Computed properties of ZrTi3Se8 (C222)

ZrTi3Se8 was derived from ZrTi3O8 (C222; itself made from TiO2 by substitution) by replacing O by Se.

VASP relaxed the cell in r2SCAN, with PBE PAW potentials (Ti_sv, Se, Zr_sv), a 520 eV cutoff, Gaussian smearing of 0.1 eV. That geometry also served for LDA (GPAW). A copy was also relaxed with PBE (Quantum ESPRESSO) and the machine-learned potential SevenNet-l3i5.

Computing times, on virtual CPUs of a shared server
Method | k-points | One run
r2SCAN (VASP) | 6×6×5 | not given
r2SCAN (GPAW) | 6×6×5 | 11 min on 8 CPUs
PBE (Quantum ESPRESSO) | 6×6×5 | not given
LDA (GPAW) | 6×6×5 | 6.2 min on 6 CPUs
SCAN (VASP) | 6×6×5 | not given
SevenNet-l3i5 | n/a | under 1 s on 1 CPU
One run is the wall time to compute the 12-atom cell from scratch, at fixed geometry with those k-points, plus any analysis of its bands, orbitals and charges, which differs between methods.

The cell's proportions changed by 24% as it relaxed. A machine-learned potential finds that this structure, once disturbed, distorts and gains at least 10 meV per atom. The density of states is a broadened average over interpolated bands, and can be 20% or more from the value at the Fermi level itself.

The crystal is orthorhombic, C222 (No. 21), with a = 7.288 Å, b = 10.864 Å, c = 7.294 Å. Its sites are Se 4h (0, 0.2676, 1/2), 8l (0.254, 0.0176, 0.743), 4g (0, 0.2442, 0); Ti 4k (1/4, 3/4, 0.249), 2c (0, 1/2, 1/2); Zr 2a (0, 0, 0).

At 0 K, SevenNet-l3i5 finds it unstable, with imaginary vibration at the zone centre (down to 95i cm⁻¹).

Method | Formation energy (eV/atom) | Volume per atom (Å³) | Density of states within 0.4 eV of E_F (states/eV per atom)
r2SCAN | −1.176 | 24.06 | 0.28
PBE | −0.992 | 24.03 | 0.40
SevenNet-l3i5 | −1.001 | 23.26 | n/a
LDA | n/a | n/a | 0.41

It has no band gap in r2SCAN, and the states at the Fermi level are mainly Se p and Ti d. The tight-binding model GFN1-xTB disagrees on the density of states within 0.4 eV of E_F, giving 0.96 states/eV per atom.